Relaxed structures: Pt3Se4

One point defect at a time was put into Pt3Se4: Pt vacancy (next to 6 Se); C interstitial; N interstitial. The perfect cell has 28 atoms. Its lattice was held, and the atoms relaxed.

Pt3Se4 (R-3m), relaxed in r2SCAN+rVV10:
{"group": "R-3m", "cell": {"a": 3.741, "c": 34.621}, "sites": [["Pt", "3a", 0, 0, 0], ["Pt", "6c", 0, 0, 0.1436], ["Se", "6c", 0, 0, 0.296], ["Se", "6c", 0, 0, 0.4443]]}

Pt3Se4 (R-3m), relaxed in rVV10:
{"group": "R-3m", "cell": {"a": 3.821, "c": 35.106}, "sites": [["Pt", "3a", 0, 0, 0], ["Pt", "6c", 0, 0, 0.1434], ["Se", "6c", 0, 0, 0.2958], ["Se", "6c", 0, 0, 0.4435]]}

A neutral Pt vacancy (next to 6 Se) in Pt3Se4 (R-3m), 28-atom cell, relaxed in r2SCAN+rVV10:
27
Lattice="-7.4826 0 0 3.7413 -6.4802 0 0 4.3201 11.5403" pbc="T T T"
Se -2.114 -5.576 0.975
Se 2.109 -5.576 0.975
Se -3.744 -2.159 1.306
Se -0.002 -2.682 1.543
Se -3.744 -4.343 3.839
Se -0.002 -4.29 3.847
Se -5.608 -1.071 3.803
Se -1.88 -1.071 3.803
Pt -3.744 -0.021 4.947
Pt -1.876 -3.23 4.985
Pt 1.871 -3.23 4.985
Pt -0.002 -0.01 4.958
Pt -5.617 1.067 6.549
Pt -1.87 1.067 6.549
Pt -3.744 -2.153 6.576
Pt -0.002 -2.142 6.587
Se -1.866 -1.093 7.731
Se 1.861 -1.093 7.731
Se -3.744 2.126 7.687
Se -0.002 2.179 7.695
Se -3.744 0.52 9.99
Se -0.002 -0.003 10.228
Se -5.855 3.414 10.558
Se -1.632 3.414 10.558
Pt -1.873 1.079 11.537
Pt 1.868 1.079 11.537
Pt -3.744 4.319 11.537

A neutral Pt vacancy (next to 6 Se) in Pt3Se4 (R-3m), 28-atom cell, relaxed in rVV10:
27
Lattice="-7.642 0 0 3.821 -6.6181 0 0 4.4121 11.7019" pbc="T T T"
Se -2.126 -5.659 1.054
Se 2.121 -5.659 1.054
Se -3.824 -2.198 1.328
Se -0.003 -2.665 1.541
Se -0.003 -4.371 3.84
Se -5.724 -1.085 3.832
Se -1.923 -1.085 3.832
Se -3.824 -4.436 3.859
Pt -1.914 -3.3 5.039
Pt 1.909 -3.3 5.039
Pt -3.824 -0.015 5.012
Pt -0.003 -0.002 5.02
Pt -3.824 -2.206 6.675
Pt -0.003 -2.194 6.683
Pt -5.735 1.092 6.656
Pt -1.912 1.092 6.656
Se -0.003 2.228 7.836
Se -1.903 -1.123 7.862
Se 1.898 -1.123 7.862
Se -3.824 2.163 7.855
Se -3.824 0.455 10.154
Se -0.003 -0.012 10.368
Se -5.947 3.449 10.641
Se -1.7 3.449 10.641
Pt -1.913 1.101 11.699
Pt 1.908 1.101 11.699
Pt -3.824 4.41 11.699

A neutral C interstitial in Pt3Se4 (R-3m), 28-atom cell, relaxed in r2SCAN+rVV10:
29
Lattice="-7.4826 0 0 3.7413 -6.4802 0 0 4.3201 11.5403" pbc="T T T"
Pt 3.643 -6.423 0.037
Pt -1.82 -3.269 0.083
Pt -5.509 -3.167 0.141
Pt -3.753 -0.126 0.141
Se -1.893 -5.443 1.347
Se 0.026 -2.119 1.347
Se 1.833 -5.378 1.403
Se -3.611 -2.235 1.501
Se -3.732 -4.32 3.792
Se 0.006 -4.324 3.758
Se -5.633 -1.068 3.79
Se -1.866 -1.088 3.792
Pt -1.853 -3.251 4.93
Pt 1.867 -3.229 4.899
Pt -3.752 -0.002 4.899
Pt -0.009 0.005 4.941
Pt -3.74 -2.161 6.48
Pt 0.026 -2.169 6.517
Pt -5.592 1.062 6.517
Pt -1.927 1.112 6.477
Se -1.833 -1.028 7.541
Se -0.026 2.102 7.541
Se 1.901 -1.098 7.672
Se -3.76 2.171 7.692
Se -6.232 3.598 9.616
Se 0.049 -0.028 10.338
Se -3.738 0.065 10.325
Se -1.926 3.205 10.325
C -5.135 2.965 10.879

A neutral C interstitial in Pt3Se4 (R-3m), 28-atom cell, relaxed in rVV10:
29
Lattice="-7.642 0 0 3.821 -6.6181 0 0 4.4121 11.7019" pbc="T T T"
Pt 3.714 -6.556 0.026
Pt -1.855 -3.341 0.063
Pt -5.618 -3.227 0.121
Pt -3.835 -0.139 0.121
Se -1.933 -5.562 1.357
Se 1.855 -5.483 1.409
Se 0.029 -2.163 1.357
Se -3.671 -2.292 1.524
Se -3.814 -4.411 3.834
Se 0.002 -4.413 3.803
Se -5.757 -1.088 3.823
Se -1.908 -1.109 3.834
Pt -1.898 -3.316 5.007
Pt 1.904 -3.293 4.971
Pt -3.838 -0.002 4.971
Pt -0.01 0.006 5.01
Pt -3.826 -2.203 6.596
Pt 0.023 -2.211 6.628
Pt -5.715 1.086 6.628
Pt -1.968 1.136 6.58
Se -1.871 -1.041 7.691
Se -0.034 2.141 7.691
Se 1.937 -1.118 7.819
Se -3.838 2.216 7.831
Se -6.347 3.665 9.758
Se 0.047 -0.027 10.448
Se -3.816 0.065 10.44
Se -1.964 3.272 10.44
C -5.221 3.014 11.024

A neutral N interstitial in Pt3Se4 (R-3m), 28-atom cell, relaxed in r2SCAN+rVV10:
29
Lattice="-7.4826 0 0 3.7413 -6.4802 0 0 4.3201 11.5403" pbc="T T T"
Pt 0.148 -6.401 0.032
Pt -1.85 -3.234 0.058
Pt 1.868 -3.237 0.108
Pt 0.007 -0.013 0.108
Se -1.805 -5.424 1.301
Se -3.724 -2.101 1.301
Se -0.002 -2.168 1.4
Se 1.927 -5.374 1.499
Se -3.717 -4.312 3.831
Se 0.017 -4.322 3.839
Se -5.608 -1.084 3.835
Se -1.858 -1.073 3.839
Pt -1.855 -3.237 4.971
Pt 1.886 -3.239 4.967
Pt -3.742 -0.007 4.967
Pt 0.014 0.003 4.967
Pt -1.883 1.067 6.545
Pt -3.728 -2.155 6.566
Pt 0.019 -2.155 6.555
Pt -5.596 1.08 6.566
Se -0.025 2.14 7.622
Se -1.854 -1.073 7.683
Se 1.88 -1.081 7.707
Se -3.721 2.161 7.683
N -0.821 -2.64 9.911
Se -6.043 2.985 10.138
Se -3.738 -0.004 10.337
Se 0.053 0.048 10.319
Se -1.798 3.253 10.319

A neutral N interstitial in Pt3Se4 (R-3m), 28-atom cell, relaxed in rVV10:
29
Lattice="-7.642 0 0 3.821 -6.6181 0 0 4.4121 11.7019" pbc="T T T"
Pt 0.139 -6.544 0.016
Pt -1.896 -3.307 0.05
Pt 1.903 -3.313 0.103
Pt -0.002 -0.014 0.103
Se -1.853 -5.543 1.322
Se -3.811 -2.152 1.322
Se -0.01 -2.218 1.426
Se 1.952 -5.497 1.515
Se -3.788 -4.399 3.866
Se 0.023 -4.411 3.877
Se -5.72 -1.103 3.866
Se -1.892 -1.093 3.877
Pt -1.888 -3.303 5.042
Pt 1.933 -3.303 5.033
Pt -3.817 -0.004 5.037
Pt 0.023 0.007 5.033
Pt -3.8 -2.197 6.675
Pt 0.028 -2.196 6.661
Pt -5.707 1.108 6.675
Pt -1.918 1.092 6.651
Se -1.884 -1.091 7.825
Se 1.928 -1.099 7.85
Se -3.792 2.214 7.825
Se -0.022 2.187 7.757
N -0.849 -2.703 10.035
Se -6.181 3.043 10.267
Se 0.047 0.048 10.443
Se -1.84 3.316 10.443
Se -3.823 -0.007 10.463
